Relaxed structures: TaSe2

The amount of Bi in TaSe2 was varied, by putting it in place of one Ta atom in cells of 48, 27 and 12 atoms. In each cell the atoms and the lattice relaxed.

Bi substituting for Ta in TaSe2 (R3m), 6.25% Bi, relaxed in r2SCAN+D3(BJ):
{"group": "R3m", "cell": {"a": 13.928, "c": 19.35}, "sites": [["Bi", "3a", 0, 0, 0.2519], ["Se", "3a", 0, 0, 0.5012], ["Se", "3a", 0, 0, 0.6647], ["Se", "9b", 0.0928, 0.1855, 0.1603], ["Se", "9b", 0.0936, 0.1873, 0.3406], ["Se", "9b", 0.1675, 0.0838, 0.8304], ["Se", "9b", 0.1677, 0.3353, 0.8346], ["Se", "9b", 0.1678, 0.3356, 0.9987], ["Se", "9b", 0.1678, 0.0839, 0.0031], ["Se", "18c", 0.0041, 0.2497, 0.4966], ["Se", "18c", 0.0042, 0.249, 0.67], ["Ta", "9b", 0.0001, 0.5, 0.2498], ["Ta", "9b", 0.0796, 0.1593, 0.9167], ["Ta", "9b", 0.1727, 0.0863, 0.583], ["Ta", "18c", 0.0084, 0.2597, 0.2499]]}

Bi substituting for Ta in TaSe2 (R3m), 6.25% Bi, relaxed in rVV10:
{"group": "R3m", "cell": {"a": 14.137, "c": 19.446}, "sites": [["Bi", "3a", 0, 0, 0.998], ["Se", "3a", 0, 0, 0.584], ["Se", "3a", 0, 0, 0.7503], ["Se", "9b", 0.002, 0.501, 0.75], ["Se", "9b", 0.0022, 0.5011, 0.5833], ["Se", "9b", 0.0837, 0.1674, 0.4207], ["Se", "9b", 0.0837, 0.1675, 0.2458], ["Se", "9b", 0.1866, 0.0933, 0.0911], ["Se", "9b", 0.1881, 0.0941, 0.908], ["Se", "18c", 0.0878, 0.417, 0.4212], ["Se", "18c", 0.0886, 0.4177, 0.2454], ["Ta", "9b", 0.086, 0.172, 0.667], ["Ta", "9b", 0.1602, 0.0801, 0.3334], ["Ta", "9b", 0.1668, 0.3335, 0.3335], ["Ta", "18c", 0.0821, 0.4072, 0.6668]]}

Bi substituting for Ta in TaSe2 (R3m), 11.1% Bi, relaxed in r2SCAN+D3(BJ):
27
Lattice="3.5225 4.0518 6.4371 -1.7477 -5.0765 6.4371 7.0267 -4.0569 -6.4238" pbc="T T T"
Se 5.241 -3.059 -4.749
Se 7.03 -1.991 -1.656
Se 3.749 -1.895 -1.67
Se 5.279 -5.076 -1.628
Ta 5.227 -9.03 0.013
Ta 3.596 -6.186 0.023
Ta 5.398 -3.064 0.023
Ta 8.677 -3.055 0.013
Ta 7.046 -0.011 0.023
Se 5.279 -5.076 1.67
Se 7.035 -2 1.688
Se 3.712 -1.917 1.657
Se 1.749 1.012 1.653
Se 5.306 0.993 1.686
Se 3.295 2.155 4.745
Se 0.012 -4.064 4.788
Se 3.574 -4.092 4.789
Se 7.005 -4.083 4.781
Se 5.282 -1.291 4.767
Se 1.769 -1.021 4.788
Ta 1.805 -4.96 6.449
Ta 3.441 -2.126 6.449
Ta 0.012 -2.035 6.446
Bi 5.279 1.009 6.373
Se 5.281 -1.247 8.094
Se 1.764 -1.011 8.09
Se 3.324 2.138 8.09

Bi substituting for Ta in TaSe2 (R3m), 11.1% Bi, relaxed in rVV10:
27
Lattice="3.5706 4.1187 6.454 -1.7816 -5.1516 6.454 7.1424 -4.1237 -6.4516" pbc="T T T"
Se 5.336 -3.112 -4.734
Se 7.137 -2.021 -1.697
Se 3.814 -1.912 -1.722
Se 5.352 -5.15 -1.648
Ta 3.628 -6.291 0.023
Ta 5.478 -3.087 0.023
Ta 8.821 -3.077 0.006
Ta 7.156 -0.012 0.02
Se 5.358 -5.153 1.681
Se 3.768 -1.95 1.683
Se 7.15 -2.037 1.72
Se 1.774 1.018 1.673
Se 5.386 1.011 1.727
Se 5.349 -1.319 4.732
Se 3.327 2.199 4.708
Se 3.621 -4.151 4.766
Se 0.002 -4.13 4.787
Se 7.105 -4.142 4.757
Se 1.793 -1.027 4.787
Bi 5.351 1.031 6.347
Ta 8.862 -5.073 6.46
Ta 1.845 -5.041 6.466
Ta 3.504 -2.167 6.466
Ta 0.013 -2.067 6.469
Se 5.36 -1.26 8.137
Se 1.792 -1.017 8.127
Se 3.377 2.17 8.146

Bi substituting for Ta in TaSe2 (R3m), 25% Bi, relaxed in r2SCAN+D3(BJ):
{"group": "R3m", "cell": {"a": 7.211, "c": 19.306}, "sites": [["Bi", "3a", 0, 0, 0.4828], ["Se", "3a", 0, 0, 0.0908], ["Se", "3a", 0, 0, 0.2523], ["Se", "9b", 0.1742, 0.3485, 0.5878], ["Se", "9b", 0.1873, 0.3746, 0.4096], ["Ta", "9b", 0.0244, 0.5122, 0.5049]]}

Bi substituting for Ta in TaSe2 (R3m), 25% Bi, relaxed in rVV10:
{"group": "R3m", "cell": {"a": 7.333, "c": 19.3}, "sites": [["Bi", "3a", 0, 0, 0.9827], ["Se", "3a", 0, 0, 0.5895], ["Se", "3a", 0, 0, 0.7537], ["Se", "9b", 0.1753, 0.3505, 0.0895], ["Se", "9b", 0.1877, 0.3754, 0.9079], ["Ta", "9b", 0.023, 0.5115, 0.0049]]}
